Relaxed structures: LaPtAs

One point defect at a time was put into LaPtAs: As vacancy; Pt-on-As antisite; La vacancy (site 1 of 2). The perfect cell has 36 atoms. Its lattice was held, and the atoms relaxed.

LaPtAs (P63/mmc), relaxed in r2SCAN:
{"group": "P6_3/mmc", "cell": {"a": 4.379, "c": 16.273}, "sites": [["As", "4f", "1/3", "2/3", 0.1212], ["La", "2a", 0, 0, 0], ["La", "2b", 0, 0, 0.25], ["Pt", "4f", "1/3", "2/3", 0.629]]}

LaPtAs (P63/mmc), relaxed in PBEsol:
{"group": "P6_3/mmc", "cell": {"a": 4.345, "c": 15.993}, "sites": [["As", "4f", "1/3", "2/3", 0.6205], ["La", "2a", 0, 0, 0], ["La", "2b", 0, 0, 0.25], ["Pt", "4f", "1/3", "2/3", 0.1297]]}

LaPtAs (P63/mmc), relaxed in r2SCAN+rVV10:
{"group": "P6_3/mmc", "cell": {"a": 4.366, "c": 16.151}, "sites": [["As", "4f", "1/3", "2/3", 0.1211], ["La", "2a", 0, 0, 0], ["La", "2b", 0, 0, 0.25], ["Pt", "4f", "1/3", "2/3", 0.6292]]}

A neutral As vacancy in LaPtAs (P63/mmc), 36-atom cell, relaxed in r2SCAN:
{"group": "P31m", "cell": {"a": 7.584, "c": 16.273}, "sites": [["As", "1a", 0, 0, 0.1237], ["As", "2b", "1/3", "2/3", 0.1208], ["As", "2b", "1/3", "2/3", 0.3761], ["As", "3c", 0, 0.3331, 0.8778], ["As", "3c", 0, 0.3334, 0.6204], ["La", "3c", 0, 0.6649, 0.2537], ["La", "3c", 0, 0.6656, 0.7483], ["La", "3c", 0, 0.6665, 0.0013], ["La", "3c", 0, 0.6682, 0.4967], ["Pt", "1a", 0, 0, 0.6235], ["Pt", "1a", 0, 0, 0.8716], ["Pt", "2b", "1/3", "2/3", 0.6266], ["Pt", "2b", "1/3", "2/3", 0.8719], ["Pt", "3c", 0, 0.3145, 0.3742], ["Pt", "3c", 0, 0.333, 0.1313]]}

A neutral As vacancy in LaPtAs (P63/mmc), 36-atom cell, relaxed in PBEsol:
{"group": "P31m", "cell": {"a": 7.526, "c": 15.993}, "sites": [["As", "1a", 0, 0, 0.1218], ["As", "2b", "1/3", "2/3", 0.1202], ["As", "2b", "1/3", "2/3", 0.3762], ["As", "3c", 0, 0.3331, 0.878], ["As", "3c", 0, 0.3334, 0.6197], ["La", "3c", 0, 0.6637, 0.2535], ["La", "3c", 0, 0.6659, 0.7483], ["La", "3c", 0, 0.6663, 0.0013], ["La", "3c", 0, 0.6673, 0.4971], ["Pt", "1a", 0, 0, 0.6244], ["Pt", "1a", 0, 0, 0.8717], ["Pt", "2b", "1/3", "2/3", 0.627], ["Pt", "2b", "1/3", "2/3", 0.8716], ["Pt", "3c", 0, 0.3144, 0.3741], ["Pt", "3c", 0, 0.3326, 0.1322]]}

A neutral As vacancy in LaPtAs (P63/mmc), 36-atom cell, relaxed in r2SCAN+rVV10:
{"group": "P31m", "cell": {"a": 7.563, "c": 16.151}, "sites": [["As", "1a", 0, 0, 0.1234], ["As", "2b", "1/3", "2/3", 0.1207], ["As", "2b", "1/3", "2/3", 0.3762], ["As", "3c", 0, 0.3331, 0.8779], ["As", "3c", 0, 0.3335, 0.6203], ["La", "3c", 0, 0.6649, 0.2536], ["La", "3c", 0, 0.6657, 0.7483], ["La", "3c", 0, 0.6665, 0.0012], ["La", "3c", 0, 0.6681, 0.4968], ["Pt", "1a", 0, 0, 0.6237], ["Pt", "1a", 0, 0, 0.8716], ["Pt", "2b", "1/3", "2/3", 0.6267], ["Pt", "2b", "1/3", "2/3", 0.8717], ["Pt", "3c", 0, 0.3134, 0.3741], ["Pt", "3c", 0, 0.333, 0.1314]]}

A neutral Pt-on-As antisite in LaPtAs (P63/mmc), 36-atom cell, relaxed in r2SCAN:
{"group": "P31m", "cell": {"a": 7.584, "c": 16.273}, "sites": [["As", "1a", 0, 0, 0.1219], ["As", "2b", "1/3", "2/3", 0.12], ["As", "2b", "1/3", "2/3", 0.3771], ["As", "3c", 0, 0.3331, 0.8785], ["As", "3c", 0, 0.334, 0.6223], ["La", "3c", 0, 0.6658, 0.7492], ["La", "3c", 0, 0.6663, 0.0006], ["La", "3c", 0, 0.6677, 0.2519], ["La", "3c", 0, 0.6703, 0.4985], ["Pt", "1a", 0, 0, 0.3729], ["Pt", "1a", 0, 0, 0.6257], ["Pt", "1a", 0, 0, 0.8715], ["Pt", "2b", "1/3", "2/3", 0.6274], ["Pt", "2b", "1/3", "2/3", 0.8717], ["Pt", "3c", 0, 0.3328, 0.13], ["Pt", "3c", 0, 0.3443, 0.3742]]}

A neutral Pt-on-As antisite in LaPtAs (P63/mmc), 36-atom cell, relaxed in PBEsol:
{"group": "P31m", "cell": {"a": 7.526, "c": 15.993}, "sites": [["As", "1a", 0, 0, 0.1209], ["As", "2b", "1/3", "2/3", 0.119], ["As", "2b", "1/3", "2/3", 0.3774], ["As", "3c", 0, 0.3331, 0.8788], ["As", "3c", 0, 0.3342, 0.622], ["La", "3c", 0, 0.6658, 0.7492], ["La", "3c", 0, 0.6664, 0.0006], ["La", "3c", 0, 0.6675, 0.2518], ["La", "3c", 0, 0.6704, 0.4987], ["Pt", "1a", 0, 0, 0.3721], ["Pt", "1a", 0, 0, 0.6263], ["Pt", "1a", 0, 0, 0.8714], ["Pt", "2b", "1/3", "2/3", 0.6276], ["Pt", "2b", "1/3", "2/3", 0.8716], ["Pt", "3c", 0, 0.3328, 0.1307], ["Pt", "3c", 0, 0.3443, 0.3741]]}

A neutral Pt-on-As antisite in LaPtAs (P63/mmc), 36-atom cell, relaxed in r2SCAN+rVV10:
{"group": "P31m", "cell": {"a": 7.563, "c": 16.151}, "sites": [["As", "1a", 0, 0, 0.1217], ["As", "2b", "1/3", "2/3", 0.1198], ["As", "2b", "1/3", "2/3", 0.3772], ["As", "3c", 0, 0.3331, 0.8786], ["As", "3c", 0, 0.3341, 0.6222], ["La", "3c", 0, 0.6658, 0.7492], ["La", "3c", 0, 0.6663, 0.0006], ["La", "3c", 0, 0.6676, 0.2519], ["La", "3c", 0, 0.6704, 0.4986], ["Pt", "1a", 0, 0, 0.3728], ["Pt", "1a", 0, 0, 0.6258], ["Pt", "1a", 0, 0, 0.8714], ["Pt", "2b", "1/3", "2/3", 0.6274], ["Pt", "2b", "1/3", "2/3", 0.8715], ["Pt", "3c", 0, 0.3327, 0.1302], ["Pt", "3c", 0, 0.3443, 0.3741]]}

A neutral La vacancy (site 1 of 2) in LaPtAs (P63/mmc), 36-atom cell, relaxed in r2SCAN:
{"group": "P-31m", "cell": {"a": 7.584, "c": 16.273}, "sites": [["As", "6k", 0, 0.3263, 0.1202], ["As", "6k", 0, 0.3323, 0.3784], ["La", "1b", 0, 0, 0.5], ["La", "2c", "1/3", "2/3", 0], ["La", "2d", "1/3", "2/3", 0.5], ["La", "2e", 0, 0, 0.2432], ["La", "4h", "1/3", "2/3", 0.2481], ["Pt", "6k", 0, 0.334, 0.6277], ["Pt", "6k", 0, 0.3398, 0.8718]]}

A neutral La vacancy (site 1 of 2) in LaPtAs (P63/mmc), 36-atom cell, relaxed in PBEsol:
{"group": "P-31m", "cell": {"a": 7.526, "c": 15.993}, "sites": [["As", "6k", 0, 0.3254, 0.12], ["As", "6k", 0, 0.3324, 0.379], ["La", "1b", 0, 0, 0.5], ["La", "2c", "1/3", "2/3", 0], ["La", "2d", "1/3", "2/3", 0.5], ["La", "2e", 0, 0, 0.2438], ["La", "4h", "1/3", "2/3", 0.2484], ["Pt", "6k", 0, 0.3339, 0.6285], ["Pt", "6k", 0, 0.3402, 0.8729]]}

A neutral La vacancy (site 1 of 2) in LaPtAs (P63/mmc), 36-atom cell, relaxed in r2SCAN+rVV10:
{"group": "P-31m", "cell": {"a": 7.563, "c": 16.151}, "sites": [["As", "6k", 0, 0.3258, 0.1197], ["As", "6k", 0, 0.3324, 0.3784], ["La", "1b", 0, 0, 0.5], ["La", "2c", "1/3", "2/3", 0], ["La", "2d", "1/3", "2/3", 0.5], ["La", "2e", 0, 0, 0.2433], ["La", "4h", "1/3", "2/3", 0.248], ["Pt", "6k", 0, 0.334, 0.628], ["Pt", "6k", 0, 0.3398, 0.8724]]}
